Crystal record: SrAuGa (Pnma)

This crystal was built from CaAuGa (Pnma) by replacing Ca by Sr.

Structure relaxed by r2SCAN in the program VASP. Relaxed separately: PBEsol (GPAW) and the machine-learned potential SevenNet-l3i5.

Computing times, on virtual CPUs of a shared AMD EPYC server
Method | k-points | One run
r2SCAN (VASP) | 5×8×5 | not given
r2SCAN (GPAW) | 5×8×5 | 5.5 min on 8 CPUs
PBEsol (GPAW) | 5×8×5 | 2.2 min on 8 CPUs
SevenNet-l3i5 | n/a | under 1 s on 1 CPU
One run is the wall time to compute the 12-atom cell from scratch, at fixed geometry with those k-points, plus any analysis of its bands, orbitals and charges, which differs between methods.

The density of states is a broadened average over interpolated bands, and can be 20% or more from the value at the Fermi level itself.

The crystal is orthorhombic (Pnma). Its primitive cell in POSCAR format:
SrAuGa
1.0
0 7.6783 0
0 0 4.7173
7.8142 0 0
Sr Ga Au
4 4 4
Direct
0.5082 0.25 0.696
0.4918 0.75 0.304
0.9918 0.75 0.196
0.0082 0.25 0.804
0.6738 0.25 0.0791
0.3262 0.75 0.9209
0.8262 0.75 0.5791
0.1738 0.25 0.4209
0.8011 0.25 0.4052
0.1989 0.75 0.5948
0.6989 0.75 0.9052
0.3011 0.25 0.0948

Property | Method and value
Formation energy (eV/atom) | r2SCAN gives −0.708, PBEsol gives −0.675, SevenNet-l3i5 gives −0.656
Volume per atom (Å³) | r2SCAN gives 23.59, PBEsol gives 23.00, SevenNet-l3i5 gives 24.53
Bulk modulus (GPa) | SevenNet-l3i5 gives 47
Density of states within 0.4 eV of E_F (states/eV per atom) | r2SCAN gives 0.51, PBEsol gives 0.53

It has no band gap in r2SCAN.

A sample of this composition has been made, with a cell that fits Imma (Benndorf et al., 2017).

At 0 K, SevenNet-l3i5 finds no imaginary vibration in a supercell of 24 atoms.